Relaxed structures: IrCu

Films of IrCu with (100) faces were cut to different thicknesses. Each has the bulk's composition, and bare surfaces. Indices refer to the conventional cell of the ordered crystal (C2/m). On the cubic axes of the simpler crystal in which Cu and Ir aren't told apart, (100) is of the type {111}. The in-plane lattice was held at the bulk's, and all atoms relaxed.

IrCu (C2/m), relaxed in r2SCAN+SOC:
{"group": "C2/m", "cell": {"a": 13.64, "b": 2.69, "c": 4.533, "beta": 108.72}, "sites": [["Cu", "2c", 0, 0, 0.5], ["Cu", "4i", 0.1655, 0, 0.357], ["Ir", "2b", 0, 0.5, 0], ["Ir", "4i", 0.1685, 0.5, 0.8542]]}

The (100) surface of IrCu (C2/m), 4.3 Å film, relaxed in r2SCAN:
4
Lattice="2.694 0 0 0 4.5291 0 0 0 15.1679" pbc="T T F"
Cu 0 3.643 6.452
Ir 1.347 1.403 6.563
Ir 0 0.791 8.605
Cu 1.347 3.08 8.716

The (100) surface of IrCu (C2/m), 4.3 Å film, relaxed in PBEsol:
4
Lattice="2.6782 0 0 0 4.5087 0 0 0 15.1679" pbc="T T F"
Cu 0 3.647 6.46
Ir 1.339 1.422 6.566
Ir 0 0.762 8.602
Cu 1.339 3.046 8.708

The (100) surface of IrCu (C2/m), 4.3 Å film, relaxed in r2SCAN+SOC:
4
Lattice="2.6898 0 0 0 4.5327 0 0 0 15.1679" pbc="T T F"
Cu 0 3.661 6.447
Ir 1.345 1.423 6.565
Ir 0 0.773 8.603
Cu 1.345 3.068 8.721

The (100) surface of IrCu (C2/m), 10.7 Å film, relaxed in r2SCAN+SOC:
10
Lattice="2.6898 0 0 0 4.5327 0 0 0 21.5963" pbc="T T F"
Cu 0 3.676 6.432
Ir 1.345 1.418 6.562
Ir 0 0.778 8.637
Cu 1.345 3.084 8.659
Ir 0 2.196 10.798
Cu 1.345 4.462 10.798
Cu 1.345 1.308 12.937
Ir 0 3.614 12.96
Ir 1.345 2.973 15.034
Cu 0 0.716 15.164

The (100) surface of IrCu (C2/m), 17.1 Å film, relaxed in r2SCAN:
16
Lattice="2.694 0 0 0 4.5291 0 0 0 28.0246" pbc="T T F"
Cu 0 3.692 6.425
Ir 1.347 1.435 6.565
Ir 0 0.789 8.632
Cu 1.347 3.098 8.658
Ir 0 2.191 10.787
Cu 1.347 4.451 10.796
Cu 1.347 1.296 12.926
Ir 0 3.584 12.958
Cu 0 0.757 15.099
Ir 1.347 2.998 15.067
Cu 0 2.131 17.228
Ir 1.347 4.391 17.238
Ir 1.347 1.264 19.393
Cu 0 3.484 19.367
Ir 0 0.618 21.459
Cu 1.347 2.89 21.6

The (100) surface of IrCu (C2/m), 17.1 Å film, relaxed in PBEsol:
16
Lattice="2.6782 0 0 0 4.5087 0 0 0 28.0246" pbc="T T F"
Cu 0 3.678 6.447
Ir 1.339 1.433 6.589
Ir 0 0.758 8.653
Cu 1.339 3.056 8.67
Ir 0 2.173 10.796
Cu 1.339 4.423 10.807
Cu 1.339 1.299 12.931
Ir 0 3.576 12.959
Cu 0 0.744 15.094
Ir 1.339 2.977 15.065
Cu 0 2.129 17.218
Ir 1.339 4.38 17.228
Ir 1.339 1.286 19.372
Cu 0 3.497 19.355
Ir 0 0.611 21.436
Cu 1.339 2.874 21.578

The (100) surface of IrCu (C2/m), 17.1 Å film, relaxed in r2SCAN+SOC:
16
Lattice="2.6898 0 0 0 4.5327 0 0 0 28.0246" pbc="T T F"
Cu 0 3.693 6.413
Ir 1.345 1.437 6.549
Ir 0 0.781 8.619
Cu 1.345 3.09 8.646
Ir 0 2.192 10.781
Cu 1.345 4.456 10.789
Cu 1.345 1.304 12.923
Ir 0 3.595 12.958
Cu 0 0.751 15.102
Ir 1.345 2.992 15.067
Cu 0 2.132 17.235
Ir 1.345 4.395 17.243
Ir 1.345 1.273 19.406
Cu 0 3.497 19.379
Ir 0 0.618 21.475
Cu 1.345 2.894 21.611
